Relaxed structures: Zr3AlN2

In Zr3AlN2, one N atom in 12 was replaced by C or O. All runs used one cell of 36 atoms, in which the atoms and the lattice relaxed.

Zr3AlN2 (P63/mmc), relaxed in r2SCAN:
{"group": "P6_3/mmc", "cell": {"a": 3.227, "c": 19.818}, "sites": [["Al", "2b", 0, 0, 0.25], ["N", "4f", "1/3", "2/3", 0.5659], ["Zr", "2a", 0, 0, 0], ["Zr", "4f", "1/3", "2/3", 0.1336]]}

Zr3AlN2 (P63/mmc), relaxed in PBEsol:
{"group": "P6_3/mmc", "cell": {"a": 3.208, "c": 19.656}, "sites": [["Al", "2b", 0, 0, 0.25], ["N", "4f", "1/3", "2/3", 0.0669], ["Zr", "2a", 0, 0, 0], ["Zr", "4f", "1/3", "2/3", 0.6326]]}

Zr3AlN2 (P63/mmc), relaxed in HSE06:
{"group": "P6_3/mmc", "cell": {"a": 3.214, "c": 19.723}, "sites": [["Al", "2b", 0, 0, 0.25], ["N", "4f", "1/3", "2/3", 0.5658], ["Zr", "2a", 0, 0, 0], ["Zr", "4f", "1/3", "2/3", 0.1334]]}

C substituting for N in Zr3AlN2 (P63/mmc), 1 in 12, relaxed in r2SCAN:
{"group": "P31m", "cell": {"a": 5.611, "c": 19.777}, "sites": [["Al", "3c", 0, 0.666, 0.25], ["Al", "3c", 0, 0.6675, 0.7503], ["C", "1a", 0, 0, 0.5684], ["N", "1a", 0, 0, 0.9343], ["N", "2b", "1/3", "2/3", 0.5668], ["N", "2b", "1/3", "2/3", 0.9342], ["N", "3c", 0, 0.333, 0.4322], ["N", "3c", 0, 0.3333, 0.0661], ["Zr", "1a", 0, 0, 0.1338], ["Zr", "1a", 0, 0, 0.3662], ["Zr", "2b", "1/3", "2/3", 0.1336], ["Zr", "2b", "1/3", "2/3", 0.3668], ["Zr", "3c", 0, 0.3334, 0.8668], ["Zr", "3c", 0, 0.3358, 0.6327], ["Zr", "3c", 0, 0.6667, 0.0002], ["Zr", "3c", 0, 0.6685, 0.4999]]}

C substituting for N in Zr3AlN2 (P63/mmc), 1 in 12, relaxed in PBEsol:
{"group": "P31m", "cell": {"a": 5.581, "c": 19.599}, "sites": [["Al", "3c", 0, 0.3319, 0.2497], ["Al", "3c", 0, 0.3335, 0.75], ["C", "1a", 0, 0, 0.4309], ["N", "1a", 0, 0, 0.0668], ["N", "2b", "1/3", "2/3", 0.0668], ["N", "2b", "1/3", "2/3", 0.4322], ["N", "3c", 0, 0.6667, 0.9328], ["N", "3c", 0, 0.6669, 0.5688], ["Zr", "1a", 0, 0, 0.6324], ["Zr", "1a", 0, 0, 0.8672], ["Zr", "2b", "1/3", "2/3", 0.6322], ["Zr", "2b", "1/3", "2/3", 0.8673], ["Zr", "3c", 0, 0.3328, 0.5004], ["Zr", "3c", 0, 0.3333, 0.9998], ["Zr", "3c", 0, 0.6639, 0.3683], ["Zr", "3c", 0, 0.6666, 0.1322]]}

C substituting for N in Zr3AlN2 (P63/mmc), 1 in 12, relaxed in HSE06:
{"group": "P31m", "cell": {"a": 5.588, "c": 19.687}, "sites": [["Al", "3c", 0, 0.6661, 0.25], ["Al", "3c", 0, 0.6672, 0.7503], ["C", "1a", 0, 0, 0.5685], ["N", "1a", 0, 0, 0.9344], ["N", "2b", "1/3", "2/3", 0.5666], ["N", "2b", "1/3", "2/3", 0.9343], ["N", "3c", 0, 0.3332, 0.4322], ["N", "3c", 0, 0.3333, 0.066], ["Zr", "1a", 0, 0, 0.1336], ["Zr", "1a", 0, 0, 0.3663], ["Zr", "2b", "1/3", "2/3", 0.1335], ["Zr", "2b", "1/3", "2/3", 0.367], ["Zr", "3c", 0, 0.3335, 0.867], ["Zr", "3c", 0, 0.3358, 0.6325], ["Zr", "3c", 0, 0.6667, 0.0002], ["Zr", "3c", 0, 0.6686, 0.4998]]}

O substituting for N in Zr3AlN2 (P63/mmc), 1 in 12, relaxed in r2SCAN:
{"group": "P31m", "cell": {"a": 5.583, "c": 19.854}, "sites": [["Al", "3c", 0, 0.6665, 0.7505], ["Al", "3c", 0, 0.6699, 0.2498], ["N", "1a", 0, 0, 0.9343], ["N", "2b", "1/3", "2/3", 0.5654], ["N", "2b", "1/3", "2/3", 0.9344], ["N", "3c", 0, 0.3334, 0.4344], ["N", "3c", 0, 0.3336, 0.066], ["O", "1a", 0, 0, 0.5636], ["Zr", "1a", 0, 0, 0.1332], ["Zr", "1a", 0, 0, 0.368], ["Zr", "2b", "1/3", "2/3", 0.1338], ["Zr", "2b", "1/3", "2/3", 0.3659], ["Zr", "3c", 0, 0.3334, 0.8667], ["Zr", "3c", 0, 0.3374, 0.6349], ["Zr", "3c", 0, 0.6563, 0.4984], ["Zr", "3c", 0, 0.6666, 0.0001]]}

O substituting for N in Zr3AlN2 (P63/mmc), 1 in 12, relaxed in PBEsol:
{"group": "P31m", "cell": {"a": 5.547, "c": 19.7}, "sites": [["Al", "3c", 0, 0.666, 0.2497], ["Al", "3c", 0, 0.6694, 0.7501], ["N", "1a", 0, 0, 0.0668], ["N", "2b", "1/3", "2/3", 0.0667], ["N", "2b", "1/3", "2/3", 0.4335], ["N", "3c", 0, 0.3336, 0.9331], ["N", "3c", 0, 0.3336, 0.5666], ["O", "1a", 0, 0, 0.4351], ["Zr", "1a", 0, 0, 0.6313], ["Zr", "1a", 0, 0, 0.8677], ["Zr", "2b", "1/3", "2/3", 0.6331], ["Zr", "2b", "1/3", "2/3", 0.8672], ["Zr", "3c", 0, 0.3333, 0.1326], ["Zr", "3c", 0, 0.3368, 0.3661], ["Zr", "3c", 0, 0.6576, 0.5012], ["Zr", "3c", 0, 0.6666, 0]]}

O substituting for N in Zr3AlN2 (P63/mmc), 1 in 12, relaxed in HSE06:
{"group": "P31m", "cell": {"a": 5.561, "c": 19.755}, "sites": [["Al", "3c", 0, 0.6667, 0.7505], ["Al", "3c", 0, 0.6696, 0.2498], ["N", "1a", 0, 0, 0.9343], ["N", "2b", "1/3", "2/3", 0.5653], ["N", "2b", "1/3", "2/3", 0.9345], ["N", "3c", 0, 0.3334, 0.4345], ["N", "3c", 0, 0.3336, 0.0659], ["O", "1a", 0, 0, 0.5636], ["Zr", "1a", 0, 0, 0.133], ["Zr", "1a", 0, 0, 0.3682], ["Zr", "2b", "1/3", "2/3", 0.1335], ["Zr", "2b", "1/3", "2/3", 0.3662], ["Zr", "3c", 0, 0.3334, 0.8669], ["Zr", "3c", 0, 0.3378, 0.6346], ["Zr", "3c", 0, 0.6565, 0.4985], ["Zr", "3c", 0, 0.6665, 0.0001]]}
